Relaxed structures: Si4GeSn3

In Si4GeSn3, one Si atom in 16 (site 3 of 3) was replaced by Co or Ga. All runs used one cell of 32 atoms, in which the atoms and the lattice relaxed.

Si4GeSn3 (Pmm2), relaxed in PBEsol:
{"group": "Pmm2", "cell": {"a": 4.162, "b": 8.215, "c": 5.91}, "sites": [["Ge", "1c", 0.5, 0, 0.7239], ["Si", "1a", 0, 0, 0.5027], ["Si", "1b", 0, 0.5, 0.471], ["Si", "2g", 0, 0.2432, 0.2728], ["Sn", "1d", 0.5, 0.5, 0.7263], ["Sn", "2h", 0.5, 0.2373, 0.0152]]}

Si4GeSn3 (Pmm2), relaxed in r2SCAN+rVV10:
{"group": "Pmm2", "cell": {"a": 4.157, "b": 8.221, "c": 5.912}, "sites": [["Ge", "1c", 0.5, 0, 0.7252], ["Si", "1a", 0, 0, 0.5031], ["Si", "1b", 0, 0.5, 0.4709], ["Si", "2g", 0, 0.2431, 0.2726], ["Sn", "1d", 0.5, 0.5, 0.7266], ["Sn", "2h", 0.5, 0.2375, 0.0145]]}

Co substituting for Si (site 3 of 3) in Si4GeSn3 (Pmm2), 1 in 16, relaxed in r2SCAN:
{"group": "Fmm2", "cell": {"a": 16.441, "b": 16.517, "c": 11.815}, "sites": [["Co", "4a", 0, 0, 0.5442], ["Ge", "16e", 0.2493, 0.1248, 0.8862], ["Si", "4a", 0, 0, 0.0122], ["Si", "8b", 0.25, 0.25, 0.4988], ["Si", "8c", 0, 0.2479, 0.5131], ["Si", "8d", 0.1256, 0, 0.1145], ["Si", "8d", 0.1303, 0, 0.5963], ["Si", "8d", 0.2444, 0, 0.9972], ["Si", "16e", 0.1273, 0.2487, 0.1138], ["Sn", "8c", 0, 0.1096, 0.4057], ["Sn", "8c", 0, 0.1263, 0.8821], ["Sn", "16e", 0.1272, 0.1241, 0.2469], ["Sn", "16e", 0.1316, 0.1222, 0.7353]]}

Co substituting for Si (site 3 of 3) in Si4GeSn3 (Pmm2), 1 in 16, relaxed in PBEsol:
{"group": "Fmm2", "cell": {"a": 16.362, "b": 16.463, "c": 11.784}, "sites": [["Co", "4a", 0, 0, 0.5465], ["Ge", "16e", 0.2491, 0.1249, 0.8866], ["Si", "4a", 0, 0, 0.0123], ["Si", "8b", 0.25, 0.25, 0.4991], ["Si", "8c", 0, 0.2481, 0.5129], ["Si", "8d", 0.1253, 0, 0.1151], ["Si", "8d", 0.1302, 0, 0.5938], ["Si", "8d", 0.2435, 0, 0.9971], ["Si", "16e", 0.1271, 0.2486, 0.1137], ["Sn", "8c", 0, 0.1084, 0.4077], ["Sn", "8c", 0, 0.1262, 0.8815], ["Sn", "16e", 0.1267, 0.1243, 0.2475], ["Sn", "16e", 0.1316, 0.1215, 0.734]]}

Co substituting for Si (site 3 of 3) in Si4GeSn3 (Pmm2), 1 in 16, relaxed in r2SCAN+rVV10:
{"group": "Fmm2", "cell": {"a": 16.385, "b": 16.461, "c": 11.78}, "sites": [["Co", "4a", 0, 0, 0.5452], ["Ge", "16e", 0.2493, 0.1248, 0.8862], ["Si", "4a", 0, 0, 0.0121], ["Si", "8b", 0.25, 0.25, 0.4987], ["Si", "8c", 0, 0.2479, 0.513], ["Si", "8d", 0.1255, 0, 0.1146], ["Si", "8d", 0.1306, 0, 0.596], ["Si", "8d", 0.2441, 0, 0.9969], ["Si", "16e", 0.1272, 0.2487, 0.1138], ["Sn", "8c", 0, 0.1092, 0.406], ["Sn", "8c", 0, 0.1263, 0.8818], ["Sn", "16e", 0.127, 0.1242, 0.2471], ["Sn", "16e", 0.1317, 0.1221, 0.7351]]}

Ga substituting for Si (site 3 of 3) in Si4GeSn3 (Pmm2), 1 in 16, relaxed in r2SCAN:
{"group": "Fmm2", "cell": {"a": 16.44, "b": 16.698, "c": 11.929}, "sites": [["Ga", "4a", 0, 0, 0.519], ["Ge", "16e", 0.2494, 0.1253, 0.3885], ["Si", "4a", 0, 0, 0.0142], ["Si", "8b", 0.25, 0.25, 0.4986], ["Si", "8c", 0, 0.2492, 0.0123], ["Si", "8d", 0.1273, 0, 0.1141], ["Si", "8d", 0.1317, 0, 0.6144], ["Si", "8d", 0.2485, 0, 0.9994], ["Si", "16e", 0.1283, 0.2499, 0.613], ["Sn", "8c", 0, 0.1241, 0.8854], ["Sn", "8c", 0, 0.1244, 0.3883], ["Sn", "16e", 0.1302, 0.1256, 0.2421], ["Sn", "16e", 0.1327, 0.1248, 0.7418]]}

Ga substituting for Si (site 3 of 3) in Si4GeSn3 (Pmm2), 1 in 16, relaxed in PBEsol:
{"group": "Fmm2", "cell": {"a": 16.364, "b": 16.665, "c": 11.898}, "sites": [["Ga", "4a", 0, 0, 0.5197], ["Ge", "16e", 0.2492, 0.1253, 0.3892], ["Si", "4a", 0, 0, 0.0141], ["Si", "8b", 0.25, 0.25, 0.4988], ["Si", "8c", 0, 0.2491, 0.0119], ["Si", "8d", 0.1273, 0, 0.1141], ["Si", "8d", 0.1319, 0, 0.6144], ["Si", "8d", 0.2483, 0, 0.9994], ["Si", "16e", 0.1282, 0.25, 0.6128], ["Sn", "8c", 0, 0.124, 0.8853], ["Sn", "8c", 0, 0.1241, 0.3886], ["Sn", "16e", 0.1303, 0.1257, 0.2418], ["Sn", "16e", 0.133, 0.1249, 0.7415]]}

Ga substituting for Si (site 3 of 3) in Si4GeSn3 (Pmm2), 1 in 16, relaxed in r2SCAN+rVV10:
{"group": "Fmm2", "cell": {"a": 16.385, "b": 16.643, "c": 11.892}, "sites": [["Ga", "4a", 0, 0, 0.5193], ["Ge", "16e", 0.2493, 0.1253, 0.3886], ["Si", "4a", 0, 0, 0.0143], ["Si", "8b", 0.25, 0.25, 0.4985], ["Si", "8c", 0, 0.2492, 0.0123], ["Si", "8d", 0.1274, 0, 0.1141], ["Si", "8d", 0.1317, 0, 0.6144], ["Si", "8d", 0.2485, 0, 0.9992], ["Si", "16e", 0.1283, 0.2499, 0.6129], ["Sn", "8c", 0, 0.1241, 0.8853], ["Sn", "8c", 0, 0.1242, 0.3883], ["Sn", "16e", 0.1303, 0.1256, 0.2421], ["Sn", "16e", 0.1327, 0.1248, 0.7418]]}
